Relaxed structures: MnFeAs

Films of MnFeAs with (10-10) faces were cut to different thicknesses. Each has the bulk's composition, and bare surfaces. The in-plane lattice was held at the bulk's, and all atoms relaxed.

MnFeAs (P-62m), spin-polarized, relaxed in r2SCAN:
{"group": "P-62m", "cell": {"a": 6.391, "c": 3.327}, "sites": [["As", "1a", 0, 0, 0], ["As", "2d", "1/3", "2/3", 0.5], ["Fe", "3g", 0, 0.7394, 0.5], ["Mn", "3f", 0, 0.3985, 0]]}

The (10-10) surface of MnFeAs (P-62m), 5.4 Å film, spin-polarized, relaxed in r2SCAN:
9
Lattice="6.3907 0 0 0 3.3265 0 0 0 17.3305" pbc="T T F"
Mn 4.548 0 6.613
As 0.019 1.663 6.67
Fe 2.412 1.663 7.046
Mn 0.551 0 8.665
As 3.063 0 8.665
Fe 4.797 1.663 8.665
Fe 2.412 1.663 10.284
Mn 4.548 0 10.717
As 0.019 1.663 10.661

The (10-10) surface of MnFeAs (P-62m), 5.4 Å film, spin-polarized, relaxed in PBEsol:
9
Lattice="6.1899 0 0 0 3.367 0 0 0 17.3305" pbc="T T F"
Mn 4.395 0 6.673
As 0.009 1.684 6.765
Fe 2.322 1.684 7.235
Mn 0.548 0 8.665
As 2.993 0 8.665
Fe 4.673 1.684 8.665
Fe 2.322 1.684 10.096
As 0.009 1.684 10.565
Mn 4.395 0 10.658

The (10-10) surface of MnFeAs (P-62m), 10.7 Å film, spin-polarized, relaxed in r2SCAN:
18
Lattice="6.3907 0 0 0 3.3265 0 0 0 22.6911" pbc="T T F"
Mn 4.527 0 6.525
As 0.003 1.663 6.518
Fe 2.372 1.663 7.029
Mn 0.608 0 8.5
As 3.137 0 8.625
Fe 4.841 1.663 8.573
Fe 2.352 1.663 10.057
As 0.026 1.663 10.411
Mn 4.502 0 10.749
Mn 1.307 0 11.942
As 3.221 1.663 12.281
Fe 5.547 1.663 12.634
As 6.332 0 14.066
Fe 1.646 1.663 14.118
Mn 3.803 0 14.191
Fe 5.567 1.663 15.662
Mn 1.332 0 16.166
As 3.198 1.663 16.173

The (10-10) surface of MnFeAs (P-62m), 10.7 Å film, spin-polarized, relaxed in PBEsol:
18
Lattice="6.1899 0 0 0 3.367 0 0 0 22.6911" pbc="T T F"
Mn 4.398 0 6.655
As 0 1.684 6.717
Fe 2.31 1.684 7.273
Mn 0.573 0 8.561
As 3.046 0 8.68
Fe 4.681 1.684 8.657
Fe 2.302 1.684 10.078
As 0.01 1.684 10.421
Mn 4.343 0 10.817
Mn 1.248 0 11.874
As 3.105 1.684 12.271
Fe 5.397 1.684 12.613
As 6.141 0 14.011
Fe 1.586 1.684 14.034
Mn 3.668 0 14.13
Fe 5.405 1.684 15.418
Mn 1.303 0 16.036
As 3.095 1.684 15.974

The (10-10) surface of MnFeAs (P-62m), 16.1 Å film, spin-polarized, relaxed in r2SCAN:
27
Lattice="6.3907 0 0 0 3.3265 0 0 0 28.0518" pbc="T T F"
Mn 4.527 0 6.444
As 0.003 1.663 6.433
Fe 2.374 1.663 6.947
Mn 0.603 0 8.405
As 3.136 0 8.547
Fe 4.834 1.663 8.49
Fe 2.341 1.663 9.969
As 0.019 1.663 10.317
Mn 4.501 0 10.679
Mn 1.281 0 11.844
As 3.21 1.663 12.174
Fe 5.568 1.663 12.577
Mn 3.842 0 14.026
As 6.383 0 14.026
Fe 1.669 1.663 14.026
Fe 5.568 1.663 15.475
As 3.21 1.663 15.878
Mn 1.281 0 16.207
Mn 4.501 0 17.373
As 0.019 1.663 17.735
Fe 2.341 1.663 18.082
As 3.136 0 19.505
Mn 0.603 0 19.646
Fe 4.834 1.663 19.562
Fe 2.374 1.663 21.105
Mn 4.527 0 21.608
As 0.003 1.663 21.618

The (10-10) surface of MnFeAs (P-62m), 16.1 Å film, spin-polarized, relaxed in PBEsol:
27
Lattice="6.1899 0 0 0 3.367 0 0 0 28.0518" pbc="T T F"
Mn 4.394 0 6.645
As 6.186 1.684 6.709
Fe 2.305 1.684 7.266
Mn 0.568 0 8.554
As 3.045 0 8.669
Fe 4.677 1.684 8.655
Fe 2.296 1.684 10.068
As 0.005 1.684 10.418
Mn 4.352 0 10.812
Mn 1.244 0 11.858
As 3.107 1.684 12.24
Fe 5.408 1.684 12.642
As 0.003 0 14.026
Mn 3.699 0 14.026
Fe 1.597 1.684 14.026
Fe 5.408 1.684 15.41
As 3.107 1.684 15.811
Mn 1.244 0 16.194
Mn 4.352 0 17.24
As 0.005 1.684 17.633
Fe 2.296 1.684 17.984
As 3.045 0 19.383
Fe 4.677 1.684 19.397
Mn 0.568 0 19.497
Fe 2.305 1.684 20.786
As 6.186 1.684 21.343
Mn 4.394 0 21.407

The (10-10) surface of MnFeAs (P-62m), 21.4 Å film, spin-polarized, relaxed in r2SCAN:
36
Lattice="6.3907 0 0 0 3.3265 0 0 0 33.4124" pbc="T T F"
As 0.002 1.663 6.348
Mn 4.526 0 6.357
Fe 2.375 1.663 6.861
Mn 0.602 0 8.318
Fe 4.832 1.663 8.405
As 3.135 0 8.461
Fe 2.336 1.663 9.882
As 0.014 1.663 10.232
Mn 4.498 0 10.595
Mn 1.273 0 11.757
As 3.203 1.663 12.085
Fe 5.566 1.663 12.499
Mn 3.844 0 13.93
As 6.388 0 13.947
Fe 1.669 1.663 13.943
Fe 5.565 1.663 15.39
As 3.209 1.663 15.782
Mn 1.285 0 16.139
Mn 4.481 0 17.274
As 0.013 1.663 17.63
Fe 2.369 1.663 18.022
Mn 0.649 0 19.483
As 3.192 0 19.465
Fe 4.864 1.663 19.47
Fe 2.37 1.663 20.914
As 0.008 1.663 21.327
Mn 4.468 0 21.655
Mn 1.303 0 22.817
As 3.209 1.663 23.181
Fe 5.532 1.663 23.53
As 6.33 0 24.951
Fe 1.636 1.663 25.008
Mn 3.797 0 25.095
Fe 5.57 1.663 26.552
Mn 1.331 0 27.055
As 3.198 1.663 27.064

The (10-10) surface of MnFeAs (P-62m), 21.4 Å film, spin-polarized, relaxed in PBEsol:
36
Lattice="6.1899 0 0 0 3.367 0 0 0 33.4124" pbc="T T F"
Mn 4.392 0 6.646
As 6.183 1.684 6.711
Fe 2.303 1.684 7.268
Mn 0.567 0 8.555
As 3.043 0 8.671
Fe 4.674 1.684 8.656
Fe 2.292 1.684 10.069
As 0 1.684 10.422
Mn 4.347 0 10.815
Mn 1.243 0 11.855
As 3.103 1.684 12.242
Fe 5.405 1.684 12.645
As 0.004 0 14.021
Mn 3.696 0 14.027
Fe 1.593 1.684 14.03
Fe 5.405 1.684 15.398
As 3.105 1.684 15.815
Mn 1.258 0 16.187
Mn 4.353 0 17.225
As 0.01 1.684 17.598
Fe 2.31 1.684 18.015
Mn 0.601 0 19.386
As 3.099 0 19.392
Fe 4.688 1.684 19.382
Fe 2.31 1.684 20.767
As 0.008 1.684 21.17
Mn 4.338 0 21.558
Mn 1.252 0 22.598
As 3.095 1.684 22.991
Fe 5.387 1.684 23.344
As 6.138 0 24.741
Fe 1.579 1.684 24.756
Mn 3.661 0 24.857
Fe 5.398 1.684 26.144
As 3.088 1.684 26.701
Mn 1.297 0 26.766
